Relaxed structures: Rh5Pt

In Rh5Pt, every Pt atom was replaced by Ni or Ag. Each began in the structure of Rh5Pt, and the atoms and the lattice relaxed within its symmetry.

Rh5Pt (Cmmm), relaxed in PBEsol (our DFT code):
{"group": "Cmmm", "cell": {"a": 3.8, "b": 11.421, "c": 3.802}, "sites": [["Pt", "2c", 0, 0.5, 0.5], ["Rh", "2a", 0, 0, 0], ["Rh", "4i", 0, 0.3317, 0], ["Rh", "4j", 0, 0.1692, 0.5]]}

Rh5Pt (Cmmm), relaxed in BEEF-vdW (VASP):
{"group": "Cmmm", "cell": {"a": 3.871, "b": 11.639, "c": 3.873}, "sites": [["Pt", "2c", 0, 0.5, 0.5], ["Rh", "2a", 0, 0, 0], ["Rh", "4i", 0, 0.3318, 0], ["Rh", "4j", 0, 0.1694, 0.5]]}

Rh5Pt (Cmmm), relaxed in r2SCAN+rVV10 (our DFT code):
{"group": "Cmmm", "cell": {"a": 3.808, "b": 11.447, "c": 3.809}, "sites": [["Pt", "2c", 0, 0.5, 0.5], ["Rh", "2a", 0, 0, 0], ["Rh", "4i", 0, 0.3318, 0], ["Rh", "4j", 0, 0.1694, 0.5]]}

Rh5Pt (Cmmm), relaxed in HSE06 (our DFT code):
{"group": "Cmmm", "cell": {"a": 3.802, "b": 11.419, "c": 3.803}, "sites": [["Pt", "2c", 0, 0.5, 0.5], ["Rh", "2a", 0, 0, 0], ["Rh", "4i", 0, 0.3317, 0], ["Rh", "4j", 0, 0.1703, 0.5]]}

Rh5Pt (Cmmm), relaxed in HSEsol (our DFT code):
{"group": "Cmmm", "cell": {"a": 3.772, "b": 11.33, "c": 3.774}, "sites": [["Pt", "2c", 0, 0.5, 0.5], ["Rh", "2a", 0, 0, 0], ["Rh", "4i", 0, 0.3317, 0], ["Rh", "4j", 0, 0.1701, 0.5]]}

Rh5Pt (Cmmm), relaxed in LDA (SIESTA):
{"group": "Cmmm", "cell": {"a": 3.781, "b": 11.363, "c": 3.783}, "sites": [["Pt", "2c", 0, 0.5, 0.5], ["Rh", "2a", 0, 0, 0], ["Rh", "4i", 0, 0.3318, 0], ["Rh", "4j", 0, 0.1691, 0.5]]}

Rh5Ni (Cmmm), relaxed in PBEsol (our DFT code):
{"group": "Cmmm", "cell": {"a": 3.743, "b": 11.227, "c": 3.731}, "sites": [["Ni", "2c", 0, 0.5, 0.5], ["Rh", "2a", 0, 0, 0], ["Rh", "4i", 0, 0.3359, 0], ["Rh", "4j", 0, 0.1674, 0.5]]}

Rh5Ni (Cmmm), relaxed in BEEF-vdW (VASP):
{"group": "Cmmm", "cell": {"a": 3.815, "b": 11.435, "c": 3.802}, "sites": [["Ni", "2c", 0, 0.5, 0.5], ["Rh", "2a", 0, 0, 0], ["Rh", "4i", 0, 0.336, 0], ["Rh", "4j", 0, 0.1672, 0.5]]}

Rh5Ni (Cmmm), relaxed in r2SCAN+rVV10 (our DFT code):
{"group": "Cmmm", "cell": {"a": 3.751, "b": 11.244, "c": 3.736}, "sites": [["Ni", "2c", 0, 0.5, 0.5], ["Rh", "2a", 0, 0, 0], ["Rh", "4i", 0, 0.3363, 0], ["Rh", "4j", 0, 0.1673, 0.5]]}

Rh5Ni (Cmmm), relaxed in HSEsol (our DFT code):
{"group": "Cmmm", "cell": {"a": 3.72, "b": 11.144, "c": 3.693}, "sites": [["Ni", "2c", 0, 0.5, 0.5], ["Rh", "2a", 0, 0, 0], ["Rh", "4i", 0, 0.3358, 0], ["Rh", "4j", 0, 0.1687, 0.5]]}

Rh5Ni (Cmmm), relaxed in LDA (SIESTA):
{"group": "Cmmm", "cell": {"a": 3.724, "b": 11.153, "c": 3.713}, "sites": [["Ni", "2c", 0, 0.5, 0.5], ["Rh", "2a", 0, 0, 0], ["Rh", "4i", 0, 0.3361, 0], ["Rh", "4j", 0, 0.1668, 0.5]]}

Rh5Ag (Cmmm), relaxed in PBEsol (our DFT code):
{"group": "Cmmm", "cell": {"a": 3.824, "b": 11.524, "c": 3.814}, "sites": [["Ag", "2c", 0, 0.5, 0.5], ["Rh", "2a", 0, 0, 0], ["Rh", "4i", 0, 0.3298, 0], ["Rh", "4j", 0, 0.1722, 0.5]]}

Rh5Ag (Cmmm), relaxed in BEEF-vdW (VASP):
{"group": "Cmmm", "cell": {"a": 3.907, "b": 11.762, "c": 3.895}, "sites": [["Ag", "2c", 0, 0.5, 0.5], ["Rh", "2a", 0, 0, 0], ["Rh", "4i", 0, 0.3296, 0], ["Rh", "4j", 0, 0.1724, 0.5]]}

Rh5Ag (Cmmm), relaxed in r2SCAN+rVV10 (our DFT code):
{"group": "Cmmm", "cell": {"a": 3.835, "b": 11.545, "c": 3.824}, "sites": [["Ag", "2c", 0, 0.5, 0.5], ["Rh", "2a", 0, 0, 0], ["Rh", "4i", 0, 0.33, 0], ["Rh", "4j", 0, 0.1723, 0.5]]}

Rh5Ag (Cmmm), relaxed in HSE06 (our DFT code):
{"group": "Cmmm", "cell": {"a": 3.836, "b": 11.539, "c": 3.826}, "sites": [["Ag", "2c", 0, 0.5, 0.5], ["Rh", "2a", 0, 0, 0], ["Rh", "4i", 0, 0.3298, 0], ["Rh", "4j", 0, 0.173, 0.5]]}

Rh5Ag (Cmmm), relaxed in HSEsol (our DFT code):
{"group": "Cmmm", "cell": {"a": 3.802, "b": 11.436, "c": 3.792}, "sites": [["Ag", "2c", 0, 0.5, 0.5], ["Rh", "2a", 0, 0, 0], ["Rh", "4i", 0, 0.33, 0], ["Rh", "4j", 0, 0.1728, 0.5]]}

Rh5Ag (Cmmm), relaxed in LDA (SIESTA):
{"group": "Cmmm", "cell": {"a": 3.803, "b": 11.467, "c": 3.797}, "sites": [["Ag", "2c", 0, 0.5, 0.5], ["Rh", "2a", 0, 0, 0], ["Rh", "4i", 0, 0.3297, 0], ["Rh", "4j", 0, 0.172, 0.5]]}

Rh5Ni (Cmmm), held on the lattice of Rh5Pt, spin-polarized, relaxed in r2SCAN (our DFT code):
{"group": "Cmmm", "cell": {"a": 3.821, "b": 11.486, "c": 3.822}, "sites": [["Ni", "2c", 0, 0.5, 0.5], ["Rh", "2a", 0, 0, 0], ["Rh", "4i", 0, 0.3356, 0], ["Rh", "4j", 0, 0.165, 0.5]]}

Rh5Ni (Cmmm), held on the lattice of Rh5Pt, spin-polarized, relaxed in PBEsol (our DFT code):
{"group": "Cmmm", "cell": {"a": 3.8, "b": 11.421, "c": 3.802}, "sites": [["Ni", "2c", 0, 0.5, 0.5], ["Rh", "2a", 0, 0, 0], ["Rh", "4i", 0, 0.3357, 0], ["Rh", "4j", 0, 0.1677, 0.5]]}

Rh5Ni (Cmmm), held on the lattice of Rh5Pt, spin-polarized, relaxed in BEEF-vdW (VASP) (doubtful):
{"group": "Cmmm", "cell": {"a": 3.871, "b": 11.639, "c": 3.873}, "sites": [["Ni", "2c", 0, 0.5, 0.5], ["Rh", "2a", 0, 0, 0], ["Rh", "4i", 0, 0.3358, 0], ["Rh", "4j", 0, 0.1664, 0.5]]}

Rh5Ni (Cmmm), held on the lattice of Rh5Pt, spin-polarized, relaxed in r2SCAN+rVV10 (our DFT code):
{"group": "Cmmm", "cell": {"a": 3.808, "b": 11.447, "c": 3.809}, "sites": [["Ni", "2c", 0, 0.5, 0.5], ["Rh", "2a", 0, 0, 0], ["Rh", "4i", 0, 0.3356, 0], ["Rh", "4j", 0, 0.1651, 0.5]]}

Rh5Ni (Cmmm), held on the lattice of Rh5Pt, spin-polarized, relaxed in HSEsol (our DFT code):
{"group": "Cmmm", "cell": {"a": 3.772, "b": 11.329, "c": 3.774}, "sites": [["Ni", "2c", 0, 0.5, 0.5], ["Rh", "2a", 0, 0, 0], ["Rh", "4i", 0, 0.3365, 0], ["Rh", "4j", 0, 0.1667, 0.5]]}

Rh5Ni (Cmmm), held on the lattice of Rh5Pt, spin-polarized, relaxed in LDA (SIESTA) (doubtful):
{"group": "Cmmm", "cell": {"a": 3.781, "b": 11.363, "c": 3.783}, "sites": [["Ni", "2c", 0, 0.5, 0.5], ["Rh", "2a", 0, 0, 0], ["Rh", "4i", 0, 0.3358, 0], ["Rh", "4j", 0, 0.1673, 0.5]]}
